Relaxed structures: Ge2Si

In Ge2Si, one Ge atom in 20 (next to 4 Ge) was replaced by Sn, Sb or Bi. All runs used one cell of 30 atoms, in which the atoms and the lattice relaxed.

Ge2Si (I-4m2), relaxed in PBEsol (GPAW):
{"group": "I-4m2", "cell": {"a": 3.958, "c": 16.798}, "sites": [["Ge", "2a", 0, 0, 0], ["Ge", "2d", 0, 0.5, 0.75], ["Ge", "4e", 0, 0, 0.3357], ["Si", "4f", 0, 0.5, 0.0823]]}

Sn substituting for Ge (next to 4 Ge) in Ge2Si (I-4m2), 1 in 20, relaxed in r2SCAN (VASP):
{"group": "I-4", "cell": {"a": 8.874, "c": 16.852}, "sites": [["Ge", "2d", 0, 0.5, 0.75], ["Ge", "4f", 0, 0.5, 0.0861], ["Ge", "8g", 0.0955, 0.2997, 0.5], ["Ge", "8g", 0.0977, 0.801, 0.2491], ["Ge", "8g", 0.1025, 0.8013, 0.5854], ["Ge", "8g", 0.105, 0.7887, 0.9101], ["Si", "4e", 0, 0, 0.3326], ["Si", "8g", 0.1014, 0.3017, 0.8315], ["Si", "8g", 0.1027, 0.302, 0.1687], ["Sn", "2a", 0, 0, 0]]}

Sn substituting for Ge (next to 4 Ge) in Ge2Si (I-4m2), 1 in 20, relaxed in PBEsol (GPAW):
{"group": "I-4", "cell": {"a": 8.891, "c": 16.884}, "sites": [["Ge", "2d", 0, 0.5, 0.75], ["Ge", "4f", 0, 0.5, 0.0861], ["Ge", "8g", 0.0955, 0.2998, 0.5], ["Ge", "8g", 0.0977, 0.8011, 0.2491], ["Ge", "8g", 0.1026, 0.8013, 0.5854], ["Ge", "8g", 0.1048, 0.789, 0.9102], ["Si", "4e", 0, 0, 0.3327], ["Si", "8g", 0.1016, 0.3016, 0.8315], ["Si", "8g", 0.1027, 0.3021, 0.1687], ["Sn", "2a", 0, 0, 0]]}

Sn substituting for Ge (next to 4 Ge) in Ge2Si (I-4m2), 1 in 20, relaxed in LDA (CP2K):
{"group": "I-4", "cell": {"a": 8.763, "c": 16.635}, "sites": [["Ge", "2d", 0, 0.5, 0.75], ["Ge", "4f", 0, 0.5, 0.0857], ["Ge", "8g", 0.0956, 0.2998, 0.5001], ["Ge", "8g", 0.0977, 0.801, 0.2491], ["Ge", "8g", 0.1025, 0.8013, 0.585], ["Ge", "8g", 0.1048, 0.7891, 0.9106], ["Si", "4e", 0, 0, 0.3328], ["Si", "8g", 0.1015, 0.3017, 0.8317], ["Si", "8g", 0.1026, 0.302, 0.1685], ["Sn", "2a", 0, 0, 0]]}

Sb substituting for Ge (next to 4 Ge) in Ge2Si (I-4m2), 1 in 20, relaxed in r2SCAN (VASP):
{"group": "I-4", "cell": {"a": 8.879, "c": 16.875}, "sites": [["Ge", "2d", 0, 0.5, 0.75], ["Ge", "4f", 0, 0.5, 0.0862], ["Ge", "8g", 0.0958, 0.2988, 0.4992], ["Ge", "8g", 0.0984, 0.8011, 0.2498], ["Ge", "8g", 0.101, 0.801, 0.5861], ["Ge", "8g", 0.1068, 0.7855, 0.9083], ["Sb", "2a", 0, 0, 0], ["Si", "4e", 0, 0, 0.3326], ["Si", "8g", 0.1004, 0.3029, 0.169], ["Si", "8g", 0.103, 0.3016, 0.8312]]}

Sb substituting for Ge (next to 4 Ge) in Ge2Si (I-4m2), 1 in 20, relaxed in PBEsol (GPAW):
{"group": "I-4", "cell": {"a": 8.896, "c": 16.901}, "sites": [["Ge", "2d", 0, 0.5, 0.75], ["Ge", "4f", 0, 0.5, 0.0861], ["Ge", "8g", 0.0961, 0.2988, 0.499], ["Ge", "8g", 0.0985, 0.8011, 0.2499], ["Ge", "8g", 0.1007, 0.8009, 0.586], ["Ge", "8g", 0.1066, 0.7858, 0.9085], ["Sb", "2a", 0, 0, 0], ["Si", "4e", 0, 0, 0.3326], ["Si", "8g", 0.1001, 0.3029, 0.169], ["Si", "8g", 0.1032, 0.3015, 0.8311]]}

Sb substituting for Ge (next to 4 Ge) in Ge2Si (I-4m2), 1 in 20, relaxed in LDA (CP2K):
{"group": "I-4", "cell": {"a": 8.755, "c": 16.671}, "sites": [["Ge", "2d", 0, 0.5, 0.75], ["Ge", "4f", 0, 0.5, 0.0858], ["Ge", "8g", 0.0957, 0.2988, 0.4991], ["Ge", "8g", 0.0983, 0.8011, 0.2498], ["Ge", "8g", 0.101, 0.8011, 0.5856], ["Ge", "8g", 0.107, 0.7849, 0.9085], ["Sb", "2a", 0, 0, 0], ["Si", "4e", 0, 0, 0.3328], ["Si", "8g", 0.1003, 0.3031, 0.1688], ["Si", "8g", 0.1033, 0.3017, 0.8313]]}

Bi substituting for Ge (next to 4 Ge) in Ge2Si (I-4m2), 1 in 20, relaxed in r2SCAN (VASP):
{"group": "I-4", "cell": {"a": 8.897, "c": 16.915}, "sites": [["Bi", "2a", 0, 0, 0], ["Ge", "2d", 0, 0.5, 0.75], ["Ge", "4f", 0, 0.5, 0.0863], ["Ge", "8g", 0.0939, 0.299, 0.4993], ["Ge", "8g", 0.0971, 0.8015, 0.2492], ["Ge", "8g", 0.1024, 0.8015, 0.5858], ["Ge", "8g", 0.1093, 0.7795, 0.9061], ["Si", "4e", 0, 0, 0.3327], ["Si", "8g", 0.1022, 0.3036, 0.1693], ["Si", "8g", 0.1034, 0.3023, 0.8309]]}

Bi substituting for Ge (next to 4 Ge) in Ge2Si (I-4m2), 1 in 20, relaxed in PBEsol (GPAW):
{"group": "I-4", "cell": {"a": 8.913, "c": 16.948}, "sites": [["Bi", "2a", 0, 0, 0], ["Ge", "2d", 0, 0.5, 0.75], ["Ge", "4f", 0, 0.5, 0.0863], ["Ge", "8g", 0.0941, 0.299, 0.4992], ["Ge", "8g", 0.0972, 0.8016, 0.2494], ["Ge", "8g", 0.1021, 0.8014, 0.5858], ["Ge", "8g", 0.1091, 0.7799, 0.9063], ["Si", "4e", 0, 0, 0.3328], ["Si", "8g", 0.1018, 0.3036, 0.1694], ["Si", "8g", 0.1038, 0.3022, 0.8308]]}

Bi substituting for Ge (next to 4 Ge) in Ge2Si (I-4m2), 1 in 20, relaxed in LDA (CP2K):
{"group": "I-4", "cell": {"a": 8.786, "c": 16.701}, "sites": [["Bi", "2a", 0, 0, 0], ["Ge", "2d", 0, 0.5, 0.75], ["Ge", "4f", 0, 0.5, 0.0859], ["Ge", "8g", 0.094, 0.299, 0.4992], ["Ge", "8g", 0.0971, 0.8016, 0.2493], ["Ge", "8g", 0.1022, 0.8015, 0.5854], ["Ge", "8g", 0.1094, 0.7795, 0.9065], ["Si", "4e", 0, 0, 0.333], ["Si", "8g", 0.1019, 0.3038, 0.1692], ["Si", "8g", 0.1038, 0.3023, 0.831]]}
